Computed properties of NdMoSi (P4/nmm)

NdMoSi was modelled from LaMoSi (P4/nmm; itself made from LaMnSi by substitution) by replacing La by Nd.

We optimised the atoms and lattice with plane-wave PBEsol in VASP, keeping the symmetry. We then ran all-electron PBE (FLEUR) on the result. For comparison we relaxed it with the machine-learned potential SevenNet-0.

Computing times, on virtual CPUs of a shared server
Method | k-points | One run
PBEsol (VASP) | 9×9×5 | not given
PBE (FLEUR) | 9×9×5 | 21 min on 1 CPU
SevenNet-0 | n/a | under 1 s on 1 CPU
One run is the wall time to compute the 6-atom cell from scratch, at fixed geometry with those k-points, plus any analysis of its bands, orbitals and charges, which differs between methods.

A machine-learned potential finds that this structure, once disturbed, distorts and gains at least 9 meV per atom. The density of states is a broadened average over interpolated bands, and can be 20% or more from the value at the Fermi level itself. PBEsol: Without U the 4f levels lie too near the Fermi level. PBE: The open 4f shell is treated as ordinary bands, which puts it at or too near the Fermi level, so gaps aren't realistic. Bulk NdMoSi was computed with parallel spins. At its relaxed geometry under PBEsol, one antiparallel start ends about 100 meV per magnetic atom higher, and no other order was tried.

Property | PBEsol | SevenNet-0 | PBE
Formation energy (eV/atom) | −0.468 | −0.558 | n/a
Spin moment per atom (μB) | 1.28 | n/a | 1.29
Volume per atom (Å³) | 19.68 | 21.75 | n/a
Bulk modulus (GPa) | n/a | 58 | n/a
Density of states at E_F (states/eV per atom) | 2.06 | n/a | 4.39

It has no band gap in PBEsol, and the states at the Fermi level are mainly Nd f.

At 0 K, SevenNet-0 finds no imaginary vibration in a supercell of 24 atoms.

The crystal is tetragonal (P4/nmm). Its primitive cell in fractional coordinates:
a, b, c = 3.859, 3.859, 7.931 Å; α, β, γ = 90°, 90°, 90°
Si 0 0.5 0.219
Si 0.5 0 0.781
Mo 0 0 0
Mo 0.5 0.5 0
Nd 0 0.5 0.6379
Nd 0.5 0 0.3621